Relaxed structures: La2CN3Cl

One point defect at a time was put into La2CN3Cl: Cl vacancy; La vacancy (6-fold site); C interstitial. The perfect cell has 28 atoms. Its lattice was held, and the atoms relaxed.

La2CN3Cl (Cmmm), relaxed in HSE06:
{"group": "Cmmm", "cell": {"a": 9.64, "b": 13.415, "c": 3.942}, "sites": [["C", "4e", 0.25, 0.25, 0], ["Cl", "4j", 0, 0.1217, 0.5], ["La", "4g", 0.2133, 0, 0], ["La", "4j", 0, 0.3624, 0.5], ["N", "4h", 0.1552, 0.5, 0.5], ["N", "8p", 0.1727, 0.3222, 0]]}

A neutral Cl vacancy in La2CN3Cl (Cmmm), 28-atom cell, spin-polarized, relaxed in HSE06:
{"group": "Amm2", "cell": {"a": 7.884, "b": 9.64, "c": 13.415}, "sites": [["C", "8f", 0.2493, 0.2493, 0.7506], ["Cl", "2a", 0, 0, 0.1136], ["Cl", "2b", 0.5, 0, 0.1225], ["Cl", "2b", 0.5, 0, 0.8791], ["La", "2a", 0, 0, 0.3624], ["La", "2a", 0, 0, 0.6366], ["La", "2b", 0.5, 0, 0.3627], ["La", "2b", 0.5, 0, 0.6384], ["La", "8f", 0.251, 0.2135, 0.0002], ["N", "4d", 0, 0.155, 0.4995], ["N", "4e", 0.5, 0.1548, 0.5008], ["N", "8f", 0.2487, 0.172, 0.6784], ["N", "8f", 0.2505, 0.1725, 0.3223]]}

A neutral Cl vacancy in La2CN3Cl (Cmmm), 28-atom cell, spin-polarized, relaxed in PBEsol:
{"group": "Amm2", "cell": {"a": 7.823, "b": 9.51, "c": 13.318}, "sites": [["C", "8f", 0.2492, 0.249, 0.7507], ["Cl", "2a", 0, 0, 0.1131], ["Cl", "2b", 0.5, 0, 0.1233], ["Cl", "2b", 0.5, 0, 0.8792], ["La", "2a", 0, 0, 0.3617], ["La", "2a", 0, 0, 0.6361], ["La", "2b", 0.5, 0, 0.3626], ["La", "2b", 0.5, 0, 0.639], ["La", "8f", 0.2516, 0.2106, 0.0003], ["N", "4d", 0, 0.1564, 0.499], ["N", "4e", 0.5, 0.1558, 0.5012], ["N", "8f", 0.2485, 0.172, 0.6763], ["N", "8f", 0.2509, 0.1726, 0.3244]]}

A neutral Cl vacancy in La2CN3Cl (Cmmm), 28-atom cell, spin-polarized, relaxed in r2SCAN:
{"group": "Amm2", "cell": {"a": 7.89, "b": 9.63, "c": 13.448}, "sites": [["C", "8f", 0.2494, 0.2493, 0.7505], ["Cl", "2a", 0, 0, 0.1159], ["Cl", "2b", 0.5, 0, 0.1235], ["Cl", "2b", 0.5, 0, 0.8781], ["La", "2a", 0, 0, 0.3617], ["La", "2a", 0, 0, 0.6367], ["La", "2b", 0.5, 0, 0.3623], ["La", "2b", 0.5, 0, 0.6388], ["La", "8f", 0.2511, 0.2117, 0.0002], ["N", "4d", 0, 0.1557, 0.4993], ["N", "4e", 0.5, 0.1556, 0.5009], ["N", "8f", 0.2487, 0.1724, 0.6779], ["N", "8f", 0.2507, 0.1728, 0.3226]]}

A neutral Cl vacancy in La2CN3Cl (Cmmm), 28-atom cell, spin-polarized, relaxed in r2SCAN+rVV10:
{"group": "Amm2", "cell": {"a": 7.856, "b": 9.573, "c": 13.408}, "sites": [["C", "8f", 0.2495, 0.2494, 0.7504], ["Cl", "2a", 0, 0, 0.1176], ["Cl", "2b", 0.5, 0, 0.124], ["Cl", "2b", 0.5, 0, 0.8773], ["La", "2a", 0, 0, 0.3615], ["La", "2a", 0, 0, 0.6371], ["La", "2b", 0.5, 0, 0.3621], ["La", "2b", 0.5, 0, 0.6388], ["La", "8f", 0.251, 0.21, 0.0001], ["N", "4d", 0, 0.1564, 0.4994], ["N", "4e", 0.5, 0.1565, 0.5008], ["N", "8f", 0.249, 0.1726, 0.6773], ["N", "8f", 0.2508, 0.1728, 0.323]]}

A neutral La vacancy (6-fold site) in La2CN3Cl (Cmmm), 28-atom cell, spin-polarized, relaxed in HSE06:
27
Lattice="0 0 -7.8839 -4.8202 -6.7075 0 -4.8202 6.7075 0" pbc="T T T"
N -6.481 2.297 -7.844
N -3.168 2.358 -7.642
La -2.632 -0.121 -7.494
N -4.89 0.05 -6.661
Cl -4.889 5.196 -6.334
N -5.906 0.092 -5.861
La -4.92 2.325 -5.826
Cl -4.791 -5.189 -5.351
La -7.406 0.011 -4.007
N -3.137 2.183 -3.983
C -2.298 -3.145 -3.878
N -6.635 -2.463 -3.861
N -2.872 -2.074 -3.904
C -2.454 3.232 -3.933
N -6.518 2.489 -3.846
La -1.776 0.093 -3.394
Cl -4.587 5.015 -2.211
La -4.771 -1.919 -2.071
N -6.2 -0.002 -2.077
La -4.777 1.867 -1.886
N -3.244 0.038 -1.758
Cl -4.702 -5.186 -1.64
N -6.549 -2.459 -0.31
N -3.128 -2.478 -0.191
La -7.352 -0.114 -0.096
C -7.231 3.272 -0.077
C -2.425 3.309 -0.024

A neutral La vacancy (6-fold site) in La2CN3Cl (Cmmm), 28-atom cell, spin-polarized, relaxed in PBEsol:
27
Lattice="0 0 -7.8227 -4.7552 -6.659 0 -4.7552 6.659 0" pbc="T T T"
N -6.4 2.241 -7.745
N -3.129 2.32 -7.574
La -2.536 -0.123 -7.43
N -4.799 -0.003 -6.59
Cl -4.786 5.12 -6.166
N -5.819 0.03 -5.805
La -4.843 2.281 -5.76
Cl -4.792 -5.159 -5.503
La -7.355 0.027 -3.982
C -2.278 -3.116 -3.863
N -2.842 -2.029 -3.906
N -3.096 2.167 -3.929
C -2.423 3.232 -3.887
N -6.549 -2.395 -3.824
N -6.446 2.451 -3.812
La -1.733 0.104 -3.412
La -4.7 -1.884 -2.06
N -6.138 0.01 -2.053
Cl -4.559 5.002 -2.075
La -4.717 1.861 -1.855
Cl -4.568 -5.099 -1.765
N -3.183 0.047 -1.756
N -6.444 -2.426 -0.31
N -3.082 -2.443 -0.187
La -7.305 -0.12 -0.09
C -7.135 3.237 -0.055
C -2.386 3.282 -0.021

A neutral La vacancy (6-fold site) in La2CN3Cl (Cmmm), 28-atom cell, spin-polarized, relaxed in r2SCAN:
27
Lattice="0 0 -7.8898 -4.8152 -6.724 0 -4.8152 6.724 0" pbc="T T T"
N -6.481 2.292 -7.831
N -3.163 2.358 -7.644
La -2.579 -0.121 -7.509
N -4.877 0.026 -6.666
Cl -4.848 5.19 -6.21
N -5.89 0.057 -5.857
La -4.911 2.315 -5.819
Cl -4.814 -5.179 -5.499
La -7.427 0.016 -4.01
N -3.135 2.189 -3.979
C -2.309 -3.15 -3.896
N -6.644 -2.455 -3.854
N -2.881 -2.073 -3.939
C -2.46 3.247 -3.927
N -6.528 2.494 -3.845
La -1.769 0.094 -3.437
La -4.763 -1.924 -2.076
N -6.204 0.001 -2.076
Cl -4.624 5.035 -2.1
La -4.774 1.874 -1.88
N -3.217 0.044 -1.772
Cl -4.659 -5.156 -1.739
N -6.536 -2.467 -0.306
N -3.112 -2.476 -0.186
La -7.365 -0.122 -0.087
C -7.22 3.279 -0.064
C -2.419 3.312 -0.021

A neutral La vacancy (6-fold site) in La2CN3Cl (Cmmm), 28-atom cell, spin-polarized, relaxed in r2SCAN+rVV10:
27
Lattice="0 0 -7.8563 -4.7867 -6.7038 0 -4.7867 6.7038 0" pbc="T T T"
N -6.446 2.276 -7.783
N -3.141 2.344 -7.609
La -2.525 -0.123 -7.481
N -4.833 0.004 -6.632
Cl -4.799 5.163 -6.088
N -5.846 0.03 -5.824
La -4.876 2.291 -5.785
Cl -4.804 -5.15 -5.596
N -2.884 -2.059 -3.962
La -7.401 0.025 -3.996
N -3.11 2.183 -3.956
C -2.312 -3.135 -3.899
C -2.444 3.245 -3.909
N -6.607 -2.432 -3.84
N -6.503 2.49 -3.827
La -1.754 0.091 -3.455
La -4.732 -1.913 -2.068
N -6.177 0.005 -2.063
Cl -4.63 5.027 -2.015
La -4.745 1.87 -1.867
Cl -4.609 -5.118 -1.795
N -3.183 0.041 -1.776
N -6.486 -2.458 -0.291
N -3.098 -2.467 -0.171
La -7.34 -0.122 -0.076
C -7.181 3.265 -0.049
C -2.396 3.3 -0.013

A neutral C interstitial in La2CN3Cl (Cmmm), 28-atom cell, relaxed in HSE06:
{"group": "Cmm2", "cell": {"a": 9.64, "b": 13.415, "c": 7.884}, "sites": [["C", "2b", 0, 0.5, 0.8674], ["C", "4c", 0.25, 0.25, 0.0042], ["C", "4c", 0.25, 0.25, 0.4955], ["Cl", "4e", 0, 0.1165, 0.7555], ["Cl", "4e", 0, 0.1211, 0.2481], ["La", "4d", 0.2248, 0, 0.5161], ["La", "4d", 0.2301, 0, 0.0148], ["La", "4e", 0, 0.3399, 0.7474], ["La", "4e", 0, 0.3636, 0.2453], ["N", "4d", 0.1251, 0.5, 0.755], ["N", "4d", 0.157, 0.5, 0.2667], ["N", "8f", 0.172, 0.3215, 0.4972], ["N", "8f", 0.1733, 0.322, 0.0028]]}

A neutral C interstitial in La2CN3Cl (Cmmm), 28-atom cell, relaxed in PBEsol:
{"group": "Cmm2", "cell": {"a": 9.51, "b": 13.318, "c": 7.823}, "sites": [["C", "2b", 0, 0.5, 0.8682], ["C", "4c", 0.25, 0.25, 0.0032], ["C", "4c", 0.25, 0.25, 0.4945], ["Cl", "4e", 0, 0.1166, 0.7592], ["Cl", "4e", 0, 0.121, 0.2509], ["La", "4d", 0.221, 0, 0.5168], ["La", "4d", 0.2255, 0, 0.0145], ["La", "4e", 0, 0.3392, 0.7458], ["La", "4e", 0, 0.3637, 0.2446], ["N", "4d", 0.1261, 0.5, 0.7562], ["N", "4d", 0.1584, 0.5, 0.2666], ["N", "8f", 0.172, 0.3236, 0.4964], ["N", "8f", 0.1731, 0.3239, 0.0016]]}

A neutral C interstitial in La2CN3Cl (Cmmm), 28-atom cell, relaxed in r2SCAN:
{"group": "Cmm2", "cell": {"a": 9.63, "b": 13.448, "c": 7.89}, "sites": [["C", "2b", 0, 0.5, 0.8674], ["C", "4c", 0.25, 0.25, 0.004], ["C", "4c", 0.25, 0.25, 0.495], ["Cl", "4e", 0, 0.1169, 0.7587], ["Cl", "4e", 0, 0.1218, 0.2512], ["La", "4d", 0.2222, 0, 0.5152], ["La", "4d", 0.2276, 0, 0.014], ["La", "4e", 0, 0.3395, 0.7467], ["La", "4e", 0, 0.3634, 0.2451], ["N", "4d", 0.1259, 0.5, 0.7546], ["N", "4d", 0.158, 0.5, 0.2662], ["N", "8f", 0.1725, 0.3221, 0.4966], ["N", "8f", 0.1736, 0.3224, 0.0025]]}

A neutral C interstitial in La2CN3Cl (Cmmm), 28-atom cell, relaxed in r2SCAN+rVV10:
{"group": "Cmm2", "cell": {"a": 9.573, "b": 13.408, "c": 7.856}, "sites": [["C", "2b", 0, 0.5, 0.8689], ["C", "4c", 0.25, 0.25, 0.0036], ["C", "4c", 0.25, 0.25, 0.4944], ["Cl", "4e", 0, 0.1172, 0.7604], ["Cl", "4e", 0, 0.1222, 0.2523], ["La", "4d", 0.2204, 0, 0.5155], ["La", "4d", 0.2255, 0, 0.0138], ["La", "4e", 0, 0.3396, 0.7461], ["La", "4e", 0, 0.3635, 0.2446], ["N", "4d", 0.1266, 0.5, 0.7549], ["N", "4d", 0.159, 0.5, 0.2662], ["N", "8f", 0.1727, 0.3226, 0.496], ["N", "8f", 0.1738, 0.3229, 0.002]]}
